Relaxed structures: Ba2SrTi3O9

In Ba2SrTi3O9, one Ti atom in 6 (site 3 of 3) was replaced by Fe or Bi. All runs used one cell of 30 atoms, in which the atoms and the lattice relaxed.

Fe substituting for Ti (site 3 of 3) in Ba2SrTi3O9 (P3m1), 1 in 6, spin-polarized, relaxed in PBE (VASP):
30
Lattice="-2.8986 -4.8875 -0.0887 -5.682 0.0673 -0.0887 0.2203 0.1238 -14.0243" pbc="T T T"
Ti 0.009 0.005 -13.692
O -2.886 -3.282 -12.819
O -4.304 -0.757 -12.819
O -1.409 -0.791 -12.774
Ba -5.728 -3.218 -12.744
Ti -2.888 -1.622 -11.424
O -1.512 -2.455 -10.46
O -4.312 -2.422 -10.504
O -2.884 -0.014 -10.46
Sr -0.046 -0.026 -10.216
Ti -5.784 -3.249 -9.173
O -7.221 -4.057 -8.26
O -4.395 -4.09 -8.216
O -5.78 -1.626 -8.216
Ba -2.941 -1.652 -8.001
Ti -0.101 -0.057 -6.675
O -2.996 -3.346 -5.794
O -4.416 -0.818 -5.794
Ba -5.838 -3.28 -5.73
O -1.517 -0.852 -5.748
Fe -2.997 -1.684 -4.431
O -4.418 -2.482 -3.515
O -1.626 -2.515 -3.471
O -2.993 -0.08 -3.471
Sr -0.154 -0.087 -3.291
Ti -5.894 -3.311 -2.149
O -7.329 -4.117 -1.256
O -4.508 -4.15 -1.212
O -5.89 -1.691 -1.212
Ba -3.051 -1.714 -1.054

Bi substituting for Ti (site 3 of 3) in Ba2SrTi3O9 (P3m1), 1 in 6, spin-polarized, relaxed in PBE (VASP):
30
Lattice="-2.9415 -4.96 -0.09 -5.7662 0.0683 -0.09 0.2256 0.1267 -14.3603" pbc="T T T"
Ti -0.005 0.012 -13.94
O -2.91 -3.334 -13.069
O -4.407 -0.783 -13.07
Ba -5.827 -3.258 -13.028
O -1.45 -0.762 -13.024
Ti -2.944 -1.639 -11.689
O -4.358 -2.482 -10.777
O -1.536 -2.442 -10.732
O -2.982 -0.018 -10.733
Sr -0.059 -0.018 -10.533
Ti -5.883 -3.29 -9.446
O -7.347 -4.078 -8.553
O -4.497 -4.163 -8.509
O -5.848 -1.652 -8.508
Ba -2.997 -1.668 -8.332
Ti -0.114 -0.049 -7.016
O -3.134 -3.421 -6.14
O -1.479 -0.911 -6.091
O -4.481 -0.732 -6.137
Ba -5.939 -3.321 -5.884
Bi -3.056 -1.702 -4.577
O -1.726 -2.904 -3.38
O -4.781 -2.284 -3.423
O -2.717 0.052 -3.37
Sr -0.177 -0.085 -2.985
Ti -5.998 -3.354 -2.108
O -7.407 -4.242 -1.154
O -4.556 -4.131 -1.108
O -6.078 -1.717 -1.111
Ba -3.113 -1.734 -0.936
